Relaxed structures: Ga4P3N

In Ga4P3N, one N atom in 4 was replaced by Si or Se. All runs used one cell of 32 atoms, in which the atoms and the lattice relaxed.

Si substituting for N in Ga4P3N (P-43m), 1 in 4, relaxed in PBE (Quantum ESPRESSO):
{"group": "I-43m", "cell": {"a": 10.664}, "sites": [["Ga", "8c", 0.131, 0.131, 0.131], ["Ga", "24g", 0.1111, 0.1111, 0.6135], ["N", "6b", 0, 0, 0.5], ["P", "24g", 0.0002, 0.2553, 0.7447], ["Si", "2a", 0, 0, 0]]}

Se substituting for N in Ga4P3N (P-43m), 1 in 4, relaxed in PBE (Quantum ESPRESSO):
{"group": "I-43m", "cell": {"a": 10.697}, "sites": [["Ga", "8c", 0.1406, 0.1406, 0.1406], ["Ga", "24g", 0.1107, 0.1107, 0.6124], ["N", "6b", 0, 0, 0.5], ["P", "24g", 0.0024, 0.2559, 0.7441], ["Se", "2a", 0, 0, 0]]}
